Relaxed structures: KRhTe2

Films of KRhTe2 with (10-10) faces were cut to different thicknesses. Each has the bulk's composition, and bare surfaces. Indices refer to the conventional cell of the ordered crystal (P-3m1). The in-plane lattice was held at the bulk's, and all atoms relaxed.

KRhTe2 (P-3m1), relaxed in r2SCAN+D3(BJ):
{"group": "P-3m1", "cell": {"a": 4.076, "c": 7.675}, "sites": [["K", "1a", 0, 0, 0], ["Rh", "1b", 0, 0, 0.5], ["Te", "2d", "1/3", "2/3", 0.6697]]}

The (10-10) surface of KRhTe2 (P-3m1), 7.1 Å film, relaxed in r2SCAN:
8
Lattice="4.1002 0 0 0 7.7627 0 0 0 18.8835" pbc="T T F"
Te 0 5.13 6.637
K 2.05 0.029 7.37
Rh 2.05 3.913 7.798
Te 0 2.55 8.836
Te 2.05 5.212 10.048
Rh 0 3.849 11.086
K 0 7.734 11.513
Te 2.05 2.633 12.246

The (10-10) surface of KRhTe2 (P-3m1), 7.1 Å film, relaxed in PBEsol:
8
Lattice="4.0767 0 0 0 7.6436 0 0 0 18.8835" pbc="T T F"
Te 0 4.997 6.661
K 2.038 0.02 7.353
Rh 2.038 3.839 7.821
Te 0 2.507 8.822
Te 2.038 5.136 10.061
Rh 0 3.805 11.062
K 0 7.623 11.531
Te 2.038 2.646 12.223

The (10-10) surface of KRhTe2 (P-3m1), 7.1 Å film, relaxed in r2SCAN+D3(BJ):
8
Lattice="4.0763 0 0 0 7.6746 0 0 0 18.8835" pbc="T T F"
Te 0 5.035 6.617
K 2.038 0.026 7.349
Rh 2.038 3.837 7.8
Te 0 2.491 8.863
Te 2.038 5.184 10.021
Rh 0 3.837 11.083
K 0 7.648 11.535
Te 2.038 2.64 12.266

The (10-10) surface of KRhTe2 (P-3m1), 10.6 Å film, relaxed in r2SCAN:
12
Lattice="4.1002 0 0 0 7.7627 0 0 0 22.4137" pbc="T T F"
Te 0 5.194 6.677
K 2.05 0.129 7.194
Rh 2.05 3.968 7.825
Te 0 2.545 8.833
Te 2.05 5.181 10.073
K 0 0 11.207
Rh 0 3.881 11.207
Te 2.05 2.582 12.34
Te 0 5.218 13.58
Rh 2.05 3.795 14.589
K 2.05 7.633 15.22
Te 0 2.569 15.736

The (10-10) surface of KRhTe2 (P-3m1), 10.6 Å film, relaxed in PBEsol:
12
Lattice="4.0767 0 0 0 7.6436 0 0 0 22.4137" pbc="T T F"
Te 0 5.101 6.71
K 2.038 0.13 7.229
Rh 2.038 3.901 7.836
Te 0 2.522 8.846
Te 2.038 5.092 10.087
K 0 0 11.207
Rh 0 3.822 11.207
Te 2.038 2.551 12.326
Te 0 5.121 13.568
Rh 2.038 3.742 14.577
K 2.038 7.514 15.185
Te 0 2.542 15.703

The (10-10) surface of KRhTe2 (P-3m1), 10.6 Å film, relaxed in r2SCAN+D3(BJ):
12
Lattice="4.0763 0 0 0 7.6746 0 0 0 22.4137" pbc="T T F"
Te 0 5.115 6.667
K 2.038 0.12 7.211
Rh 2.038 3.898 7.827
Te 0 2.486 8.851
Te 2.038 5.132 10.063
K 0 0 11.207
Rh 0 3.837 11.207
Te 2.038 2.543 12.351
Te 0 5.188 13.562
Rh 2.038 3.776 14.587
K 2.038 7.554 15.202
Te 0 2.56 15.747

The (10-10) surface of KRhTe2 (P-3m1), 14.1 Å film, relaxed in r2SCAN:
16
Lattice="4.1002 0 0 0 7.7627 0 0 0 25.9438" pbc="T T F"
Te 0 5.312 6.728
K 2.05 0.259 7.073
Rh 2.05 4.04 7.832
Te 0 2.587 8.793
Te 2.05 5.163 10.116
K 0 0.028 11.07
Rh 0 3.875 11.219
Te 2.05 2.546 12.404
Te 0 5.217 13.54
Rh 2.05 3.887 14.725
K 2.05 7.735 14.874
Te 0 2.6 15.828
Te 2.05 5.175 17.15
Rh 0 3.722 18.111
K 0 7.504 18.871
Te 2.05 2.451 19.215

The (10-10) surface of KRhTe2 (P-3m1), 14.1 Å film, relaxed in PBEsol:
16
Lattice="4.0767 0 0 0 7.6436 0 0 0 25.9438" pbc="T T F"
Te 0 5.21 6.772
K 2.038 0.247 7.13
Rh 2.038 3.964 7.853
Te 0 2.559 8.823
Te 2.038 5.074 10.133
K 0 0.025 11.085
Rh 0 3.813 11.228
Te 2.038 2.523 12.403
Te 0 5.121 13.541
Rh 2.038 3.83 14.716
K 2.038 7.619 14.859
Te 0 2.57 15.81
Te 2.038 5.085 17.121
Rh 0 3.679 18.091
K 0 7.396 18.813
Te 2.038 2.434 19.172

The (10-10) surface of KRhTe2 (P-3m1), 14.1 Å film, relaxed in r2SCAN+D3(BJ):
16
Lattice="4.0763 0 0 0 7.6746 0 0 0 25.9438" pbc="T T F"
Te 0 5.214 6.717
K 2.038 0.227 7.115
Rh 2.038 3.958 7.841
Te 0 2.519 8.823
Te 2.038 5.112 10.107
K 0 0.015 11.099
Rh 0 3.83 11.223
Te 2.038 2.503 12.408
Te 0 5.171 13.536
Rh 2.038 3.844 14.721
K 2.038 7.66 14.845
Te 0 2.563 15.837
Te 2.038 5.156 17.121
Rh 0 3.717 18.103
K 0 7.448 18.828
Te 2.038 2.461 19.227

The (10-10) surface of KRhTe2 (P-3m1), 17.7 Å film, relaxed in r2SCAN:
20
Lattice="4.1002 0 0 0 7.7627 0 0 0 29.4739" pbc="T T F"
Te 0 5.382 6.742
K 2.05 0.332 7.013
Rh 2.05 4.093 7.827
Te 0 2.625 8.763
Te 2.05 5.174 10.13
K 0 0.042 11.007
Rh 0 3.875 11.216
Te 2.05 2.535 12.392
Te 0 5.174 13.548
K 2.05 0 14.737
Rh 2.05 3.881 14.737
Te 0 2.589 15.925
Te 2.05 5.227 17.082
Rh 0 3.888 18.258
K 0 7.72 18.467
Te 2.05 2.589 19.344
Te 0 5.137 20.711
Rh 2.05 3.67 21.647
K 2.05 7.431 22.461
Te 0 2.381 22.731

The (10-10) surface of KRhTe2 (P-3m1), 17.7 Å film, relaxed in PBEsol:
20
Lattice="4.0767 0 0 0 7.6436 0 0 0 29.4739" pbc="T T F"
Te 0 5.29 6.792
K 2.038 0.331 7.078
Rh 2.038 4.029 7.856
Te 0 2.607 8.802
Te 2.038 5.089 10.161
K 0 0.045 11.03
Rh 0 3.815 11.235
Te 2.038 2.516 12.404
Te 0 5.081 13.56
K 2.038 0 14.737
Rh 2.038 3.822 14.737
Te 0 2.563 15.914
Te 2.038 5.128 17.07
Rh 0 3.828 18.239
K 0 7.598 18.444
Te 2.038 2.554 19.313
Te 0 5.036 20.672
Rh 2.038 3.615 21.618
K 2.038 7.313 22.396
Te 0 2.354 22.682

The (10-10) surface of KRhTe2 (P-3m1), 17.7 Å film, relaxed in r2SCAN+D3(BJ):
20
Lattice="4.0763 0 0 0 7.6746 0 0 0 29.4739" pbc="T T F"
Te 0 5.247 6.727
K 2.038 0.262 7.091
Rh 2.038 3.984 7.841
Te 0 2.537 8.812
Te 2.038 5.117 10.118
K 0 0.019 11.069
Rh 0 3.829 11.225
Te 2.038 2.494 12.402
Te 0 5.132 13.552
K 2.038 0 14.737
Rh 2.038 3.837 14.737
Te 0 2.543 15.922
Te 2.038 5.181 17.072
Rh 0 3.845 18.249
K 0 7.656 18.405
Te 2.038 2.557 19.356
Te 0 5.137 20.662
Rh 2.038 3.691 21.633
K 2.038 7.412 22.383
Te 0 2.427 22.747
